Computed properties of MgSnTe2 (P4/nmm)

MgSnTe2 was built from SnSe (Fm-3m) by making a 4 + 4 superlattice of Sn and Mg (001) planes, then replacing Se by Te.

VASP relaxed the cell in r2SCAN, with PBE PAW potentials (Mg, Sn_d, Te), a 450 eV cutoff, Gaussian smearing of 0.02 eV. That geometry also served for WC (GPAW). A copy was also relaxed with PBEsol (VASP) and the machine-learned potential PET-OMAD-S.

Computing times, on virtual CPUs of a shared Intel Xeon server
Method | k-points | One run
r2SCAN (VASP) | 6×6×1 | not given
PBEsol (VASP) | 6×6×1 | not given
WC (GPAW) | 6×6×1 | 4.6 min on 2 CPUs
MS2 (GPAW) | 6×6×1 | 18 min on 8 CPUs
PET-OMAD-S | n/a | under 1 s on 1 CPU
One run is the wall time to compute the 16-atom cell from scratch, at fixed geometry with those k-points, plus any analysis of its bands, orbitals and charges, which differs between methods.

Optical values are for the mean permittivity over polarisations, from direct transitions, broadened by 0.1 eV or more, and lack excitons, local fields and phonons. They have a k-mesh of their own (8×8×2), which can leave them a few per cent off. In tests on known crystals, the index and extinction at 193 nm were typically 0.1 off, and at times 0.6.

The crystal is tetragonal (P4/nmm). Its primitive cell in POSCAR format:
MgSnTe2
1.0
0 -4.4027 0
-4.4027 0 0
0 0 -24.4071
Te Mg Sn
8 4 4
Direct
0.5 0.5 0.9898
0.5 0.5 0.2478
0.5 0.5 0.5122
0.5 0.5 0.7526
0 0 0.1128
0 0 0.3772
0 0 0.6352
0 0 0.8724
0 0 0.9914
0 0 0.7541
0.5 0.5 0.6336
0.5 0.5 0.8709
0 0 0.2475
0 0 0.5082
0.5 0.5 0.1168
0.5 0.5 0.3775

Mg has 6 Te at 2.89 to 3.11 Å; Sn has 6 Te at 3.10 to 3.29 Å.

Property | r2SCAN | PBEsol | PET-OMAD-S | WC
Formation energy (eV/atom) | −0.595 | −0.536 | −0.543 | n/a
Volume per atom (Å³) | 29.57 | 28.68 | 28.47 | n/a
Reflectance at 589 nm (%) | 50.1 | 60.3 | n/a | 60.3
Refractive index at 589 nm | 3.41 | 4.01 | n/a | 4.05
Extinction coefficient at 193 nm | 2.11 | 2.42 | n/a | 2.36
Bulk modulus (GPa) | n/a | 48 | 46 | n/a
Shear modulus (GPa) | n/a | 30 | 25 | n/a
Debye temperature from elasticity (K) | n/a | 246 | 223 | n/a

It has no band gap in r2SCAN.

At 0 K, PBEsol finds no imaginary vibration at the zone centre.